Relaxed structures: InGaSe2

A uniaxial stress strained a sheet of InGaSe2 along a shortest lattice vector. Positive strain is tensile. The atoms and the rest of the lattice relaxed, so that the only stress is the imposed one.

A sheet of InGaSe2, -1% uniaxial strain along a shortest lattice vector, relaxed in PBEsol (VASP):
4
Lattice="-1.9108 -3.3534 0 3.8217 0 0 0 0 18.1194" pbc="T T F"
Se 1.911 -1.115 6.504
Ga 0 -2.24 7.64
In 0 -2.241 10.246
Se 1.911 -1.111 11.611

A sheet of InGaSe2, +1% uniaxial strain along a shortest lattice vector, relaxed in PBEsol (VASP):
4
Lattice="-1.9494 -3.3357 0 3.8989 0 0 0 0 18.1194" pbc="T T F"
Se 1.949 -1.114 6.517
Ga 0 -2.22 7.641
In 0 -2.219 10.247
Se 1.949 -1.118 11.597

A sheet of InGaSe2, +2% uniaxial strain along a shortest lattice vector, relaxed in PBEsol (VASP):
4
Lattice="-1.9687 -3.3266 0 3.9375 0 0 0 0 18.1194" pbc="T T F"
Se 1.969 -1.115 6.523
Ga 0 -2.211 7.641
In 0 -2.207 10.248
Se 1.969 -1.121 11.59

A sheet of InGaSe2, +2% uniaxial strain along a shortest lattice vector, other dimensions held, relaxed in PBEsol (VASP):
4
Lattice="-1.9687 -3.3431 0 3.9375 0 0 0 0 18.1194" pbc="T T F"
Se 1.969 -1.119 6.527
Ga 0 -2.223 7.641
In 0 -2.22 10.249
Se 1.969 -1.124 11.585
